Relaxed structures: Al5C3N

A uniaxial stress strained Al5C3N along [11-20]. Positive strain is tensile. The atoms and the rest of the lattice relaxed, so that the only stress is the imposed one.

Al5C3N (P63mc), relaxed in LDA (VASP):
{"group": "P6_3mc", "cell": {"a": 3.272, "c": 21.578}, "sites": [["Al", "2a", 0, 0, 0.1859], ["Al", "2a", 0, 0, 0.4976], ["Al", "2b", "1/3", "2/3", 0.0823], ["Al", "2b", "1/3", "2/3", 0.3004], ["Al", "2b", "1/3", "2/3", 0.8921], ["C", "2a", 0, 0, 0.096], ["C", "2a", 0, 0, 0.343], ["C", "2b", "1/3", "2/3", 0.9794], ["N", "2b", "1/3", "2/3", 0.2152]]}

Al5C3N (P63mc), relaxed in vdW-DF3-opt2 (Quantum ESPRESSO):
{"group": "P6_3mc", "cell": {"a": 3.305, "c": 21.858}, "sites": [["Al", "2a", 0, 0, 0.1859], ["Al", "2a", 0, 0, 0.4974], ["Al", "2b", "1/3", "2/3", 0.0825], ["Al", "2b", "1/3", "2/3", 0.3003], ["Al", "2b", "1/3", "2/3", 0.8922], ["C", "2a", 0, 0, 0.0961], ["C", "2a", 0, 0, 0.3429], ["C", "2b", "1/3", "2/3", 0.9793], ["N", "2b", "1/3", "2/3", 0.2154]]}

Al5C3N (P63mc), -1% uniaxial strain along [11-20], relaxed in r2SCAN (our DFT code):
{"group": "Cmc2_1", "cell": {"a": 3.256, "b": 5.716, "c": 21.706}, "sites": [["Al", "4a", 0, 0.0009, 0.3142], ["Al", "4a", 0, 0.0018, 0.5025], ["Al", "4a", 0, 0.333, 0.4179], ["Al", "4a", 0, 0.3345, 0.1996], ["Al", "4a", 0, 0.3347, 0.6078], ["C", "4a", 0, 0.0008, 0.1569], ["C", "4a", 0, 0.0016, 0.4039], ["C", "4a", 0, 0.3332, 0.5209], ["N", "4a", 0, 0.3334, 0.2844]]}

Al5C3N (P63mc), -1% uniaxial strain along [11-20], relaxed in PBEsol (our DFT code):
{"group": "Cmc2_1", "cell": {"a": 3.259, "b": 5.721, "c": 21.73}, "sites": [["Al", "4a", 0, 0.0009, 0.3141], ["Al", "4a", 0, 0.0017, 0.5025], ["Al", "4a", 0, 0.3328, 0.4176], ["Al", "4a", 0, 0.3343, 0.1997], ["Al", "4a", 0, 0.3346, 0.6078], ["C", "4a", 0, 0.0007, 0.157], ["C", "4a", 0, 0.0015, 0.4039], ["C", "4a", 0, 0.3331, 0.5207], ["N", "4a", 0, 0.3332, 0.2847]]}

Al5C3N (P63mc), -1% uniaxial strain along [11-20], relaxed in LDA (VASP):
{"group": "Cmc2_1", "cell": {"a": 3.239, "b": 5.686, "c": 21.601}, "sites": [["Al", "4a", 0, 0.0009, 0.3141], ["Al", "4a", 0, 0.0017, 0.5024], ["Al", "4a", 0, 0.3328, 0.4177], ["Al", "4a", 0, 0.3342, 0.1996], ["Al", "4a", 0, 0.3345, 0.6079], ["C", "4a", 0, 0.0006, 0.1569], ["C", "4a", 0, 0.0015, 0.404], ["C", "4a", 0, 0.3331, 0.5207], ["N", "4a", 0, 0.3331, 0.2847]]}

Al5C3N (P63mc), -1% uniaxial strain along [11-20], relaxed in vdW-DF3-opt2 (Quantum ESPRESSO):
{"group": "Cmc2_1", "cell": {"a": 3.272, "b": 5.744, "c": 21.88}, "sites": [["Al", "4a", 0, 0.0009, 0.3141], ["Al", "4a", 0, 0.0018, 0.5026], ["Al", "4a", 0, 0.3329, 0.4175], ["Al", "4a", 0, 0.3343, 0.1997], ["Al", "4a", 0, 0.3346, 0.6078], ["C", "4a", 0, 0.0007, 0.157], ["C", "4a", 0, 0.0015, 0.4039], ["C", "4a", 0, 0.3332, 0.5208], ["N", "4a", 0, 0.3332, 0.2846]]}

Al5C3N (P63mc), -0.5% uniaxial strain along [11-20], relaxed in r2SCAN (our DFT code):
{"group": "Cmc2_1", "cell": {"a": 3.273, "b": 5.706, "c": 21.695}, "sites": [["Al", "4a", 0, 0.0005, 0.3142], ["Al", "4a", 0, 0.0009, 0.5025], ["Al", "4a", 0, 0.3332, 0.4179], ["Al", "4a", 0, 0.3339, 0.1996], ["Al", "4a", 0, 0.334, 0.6078], ["C", "4a", 0, 0.0004, 0.1569], ["C", "4a", 0, 0.0008, 0.4039], ["C", "4a", 0, 0.3333, 0.5208], ["N", "4a", 0, 0.3334, 0.2844]]}

Al5C3N (P63mc), -0.5% uniaxial strain along [11-20], relaxed in PBEsol (our DFT code):
{"group": "Cmc2_1", "cell": {"a": 3.275, "b": 5.711, "c": 21.719}, "sites": [["Al", "4a", 0, 0.0004, 0.3141], ["Al", "4a", 0, 0.0009, 0.5025], ["Al", "4a", 0, 0.3331, 0.4176], ["Al", "4a", 0, 0.3338, 0.1997], ["Al", "4a", 0, 0.334, 0.6078], ["C", "4a", 0, 0.0003, 0.157], ["C", "4a", 0, 0.0008, 0.4039], ["C", "4a", 0, 0.3332, 0.5207], ["N", "4a", 0, 0.3332, 0.2847]]}

Al5C3N (P63mc), -0.5% uniaxial strain along [11-20], relaxed in LDA (VASP):
{"group": "Cmc2_1", "cell": {"a": 3.255, "b": 5.677, "c": 21.589}, "sites": [["Al", "4a", 0, 0.0004, 0.3141], ["Al", "4a", 0, 0.0009, 0.5024], ["Al", "4a", 0, 0.3331, 0.4177], ["Al", "4a", 0, 0.3338, 0.1996], ["Al", "4a", 0, 0.3339, 0.6079], ["C", "4a", 0, 0.0003, 0.157], ["C", "4a", 0, 0.0008, 0.404], ["C", "4a", 0, 0.3332, 0.5207], ["N", "4a", 0, 0.3332, 0.2847]]}

Al5C3N (P63mc), -0.5% uniaxial strain along [11-20], relaxed in vdW-DF3-opt2 (Quantum ESPRESSO):
{"group": "Cmc2_1", "cell": {"a": 3.289, "b": 5.734, "c": 21.869}, "sites": [["Al", "4a", 0, 0.0005, 0.3141], ["Al", "4a", 0, 0.0009, 0.5026], ["Al", "4a", 0, 0.3331, 0.4175], ["Al", "4a", 0, 0.3338, 0.1997], ["Al", "4a", 0, 0.334, 0.6078], ["C", "4a", 0, 0.0003, 0.157], ["C", "4a", 0, 0.0008, 0.4039], ["C", "4a", 0, 0.3332, 0.5208], ["N", "4a", 0, 0.3333, 0.2846]]}

Al5C3N (P63mc), +0.5% uniaxial strain along [11-20], relaxed in r2SCAN (our DFT code):
{"group": "Cmc2_1", "cell": {"a": 3.306, "b": 5.688, "c": 21.672}, "sites": [["Al", "4a", 0, 0.0005, 0.3141], ["Al", "4a", 0, 0.0009, 0.5024], ["Al", "4a", 0, 0.3327, 0.1078], ["Al", "4a", 0, 0.3327, 0.6996], ["Al", "4a", 0, 0.3335, 0.9179], ["C", "4a", 0, 0.0004, 0.157], ["C", "4a", 0, 0.0008, 0.404], ["C", "4a", 0, 0.3334, 0.0207], ["N", "4a", 0, 0.3333, 0.7845]]}

Al5C3N (P63mc), +0.5% uniaxial strain along [11-20], relaxed in PBEsol (our DFT code):
{"group": "Cmc2_1", "cell": {"a": 3.308, "b": 5.692, "c": 21.695}, "sites": [["Al", "4a", 0, 0.0004, 0.3141], ["Al", "4a", 0, 0.0009, 0.5025], ["Al", "4a", 0, 0.3327, 0.1078], ["Al", "4a", 0, 0.3329, 0.6997], ["Al", "4a", 0, 0.3336, 0.9176], ["C", "4a", 0, 0.0003, 0.157], ["C", "4a", 0, 0.0008, 0.404], ["C", "4a", 0, 0.3335, 0.0205], ["N", "4a", 0, 0.3334, 0.7848]]}

Al5C3N (P63mc), +0.5% uniaxial strain along [11-20], relaxed in LDA (VASP):
{"group": "Cmc2_1", "cell": {"a": 3.288, "b": 5.657, "c": 21.566}, "sites": [["Al", "4a", 0, 0.0004, 0.3141], ["Al", "4a", 0, 0.0009, 0.5024], ["Al", "4a", 0, 0.3327, 0.1079], ["Al", "4a", 0, 0.3329, 0.6996], ["Al", "4a", 0, 0.3336, 0.9177], ["C", "4a", 0, 0.0003, 0.157], ["C", "4a", 0, 0.0007, 0.404], ["C", "4a", 0, 0.3335, 0.0206], ["N", "4a", 0, 0.3334, 0.7848]]}

Al5C3N (P63mc), +0.5% uniaxial strain along [11-20], relaxed in vdW-DF3-opt2 (Quantum ESPRESSO):
{"group": "Cmc2_1", "cell": {"a": 3.322, "b": 5.715, "c": 21.846}, "sites": [["Al", "4a", 0, 0.0004, 0.3141], ["Al", "4a", 0, 0.0009, 0.5026], ["Al", "4a", 0, 0.3327, 0.1078], ["Al", "4a", 0, 0.3328, 0.6997], ["Al", "4a", 0, 0.3336, 0.9175], ["C", "4a", 0, 0.0003, 0.1571], ["C", "4a", 0, 0.0008, 0.404], ["C", "4a", 0, 0.3334, 0.0206], ["N", "4a", 0, 0.3334, 0.7847]]}

Al5C3N (P63mc), +1% uniaxial strain along [11-20], relaxed in r2SCAN (our DFT code):
{"group": "Cmc2_1", "cell": {"a": 3.322, "b": 5.679, "c": 21.66}, "sites": [["Al", "4a", 0, 0.0009, 0.3141], ["Al", "4a", 0, 0.0018, 0.5024], ["Al", "4a", 0, 0.332, 0.1078], ["Al", "4a", 0, 0.3322, 0.6996], ["Al", "4a", 0, 0.3337, 0.9178], ["C", "4a", 0, 0.0007, 0.157], ["C", "4a", 0, 0.0016, 0.404], ["C", "4a", 0, 0.3335, 0.0207], ["N", "4a", 0, 0.3333, 0.7846]]}

Al5C3N (P63mc), +1% uniaxial strain along [11-20], relaxed in PBEsol (our DFT code):
{"group": "Cmc2_1", "cell": {"a": 3.325, "b": 5.682, "c": 21.683}, "sites": [["Al", "4a", 0, 0.0008, 0.3141], ["Al", "4a", 0, 0.0017, 0.5025], ["Al", "4a", 0, 0.3321, 0.1078], ["Al", "4a", 0, 0.3324, 0.6997], ["Al", "4a", 0, 0.3339, 0.9175], ["C", "4a", 0, 0.0006, 0.1571], ["C", "4a", 0, 0.0015, 0.404], ["C", "4a", 0, 0.3336, 0.0205], ["N", "4a", 0, 0.3335, 0.7849]]}

Al5C3N (P63mc), +1% uniaxial strain along [11-20], relaxed in LDA (VASP):
{"group": "Cmc2_1", "cell": {"a": 3.304, "b": 5.648, "c": 21.554}, "sites": [["Al", "4a", 0, 0.0008, 0.3141], ["Al", "4a", 0, 0.0017, 0.5024], ["Al", "4a", 0, 0.3322, 0.1079], ["Al", "4a", 0, 0.3325, 0.6996], ["Al", "4a", 0, 0.3339, 0.9177], ["C", "4a", 0, 0.0006, 0.157], ["C", "4a", 0, 0.0015, 0.4041], ["C", "4a", 0, 0.3336, 0.0205], ["N", "4a", 0, 0.3336, 0.7849]]}

Al5C3N (P63mc), +1% uniaxial strain along [11-20], relaxed in vdW-DF3-opt2 (Quantum ESPRESSO):
{"group": "Cmc2_1", "cell": {"a": 3.338, "b": 5.706, "c": 21.835}, "sites": [["Al", "4a", 0, 0.0009, 0.3141], ["Al", "4a", 0, 0.0018, 0.5026], ["Al", "4a", 0, 0.332, 0.1078], ["Al", "4a", 0, 0.3324, 0.6997], ["Al", "4a", 0, 0.3338, 0.9175], ["C", "4a", 0, 0.0007, 0.1571], ["C", "4a", 0, 0.0015, 0.404], ["C", "4a", 0, 0.3335, 0.0206], ["N", "4a", 0, 0.3334, 0.7847]]}

Al5C3N (P63mc), +1% uniaxial strain along [11-20], other dimensions held, relaxed in r2SCAN (our DFT code):
{"group": "Cmc2_1", "cell": {"a": 3.322, "b": 5.697, "c": 21.683}, "sites": [["Al", "4a", 0, 0.0007, 0.3141], ["Al", "4a", 0, 0.0014, 0.5024], ["Al", "4a", 0, 0.3323, 0.1078], ["Al", "4a", 0, 0.3324, 0.6996], ["Al", "4a", 0, 0.3336, 0.9179], ["C", "4a", 0, 0.0006, 0.157], ["C", "4a", 0, 0.0012, 0.404], ["C", "4a", 0, 0.3334, 0.0207], ["N", "4a", 0, 0.3332, 0.7846]]}

Al5C3N (P63mc), +1% uniaxial strain along [11-20], other dimensions held, relaxed in PBEsol (our DFT code):
{"group": "Cmc2_1", "cell": {"a": 3.325, "b": 5.702, "c": 21.707}, "sites": [["Al", "4a", 0, 0.0006, 0.3141], ["Al", "4a", 0, 0.0013, 0.5025], ["Al", "4a", 0, 0.3324, 0.1078], ["Al", "4a", 0, 0.3326, 0.6997], ["Al", "4a", 0, 0.3337, 0.9175], ["C", "4a", 0, 0.0005, 0.1571], ["C", "4a", 0, 0.0011, 0.404], ["C", "4a", 0, 0.3335, 0.0205], ["N", "4a", 0, 0.3334, 0.7849]]}

Al5C3N (P63mc), +1% uniaxial strain along [11-20], other dimensions held, relaxed in LDA (VASP):
{"group": "Cmc2_1", "cell": {"a": 3.304, "b": 5.667, "c": 21.578}, "sites": [["Al", "4a", 0, 0.0006, 0.3141], ["Al", "4a", 0, 0.0013, 0.5024], ["Al", "4a", 0, 0.3324, 0.1079], ["Al", "4a", 0, 0.3326, 0.6996], ["Al", "4a", 0, 0.3337, 0.9177], ["C", "4a", 0, 0.0005, 0.157], ["C", "4a", 0, 0.0011, 0.4041], ["C", "4a", 0, 0.3335, 0.0205], ["N", "4a", 0, 0.3335, 0.7849]]}

Al5C3N (P63mc), +1% uniaxial strain along [11-20], other dimensions held, relaxed in vdW-DF3-opt2 (Quantum ESPRESSO):
{"group": "Cmc2_1", "cell": {"a": 3.338, "b": 5.725, "c": 21.858}, "sites": [["Al", "4a", 0, 0.0007, 0.3141], ["Al", "4a", 0, 0.0014, 0.5026], ["Al", "4a", 0, 0.3323, 0.1078], ["Al", "4a", 0, 0.3326, 0.6997], ["Al", "4a", 0, 0.3336, 0.9175], ["C", "4a", 0, 0.0005, 0.1571], ["C", "4a", 0, 0.0012, 0.404], ["C", "4a", 0, 0.3334, 0.0206], ["N", "4a", 0, 0.3334, 0.7847]]}
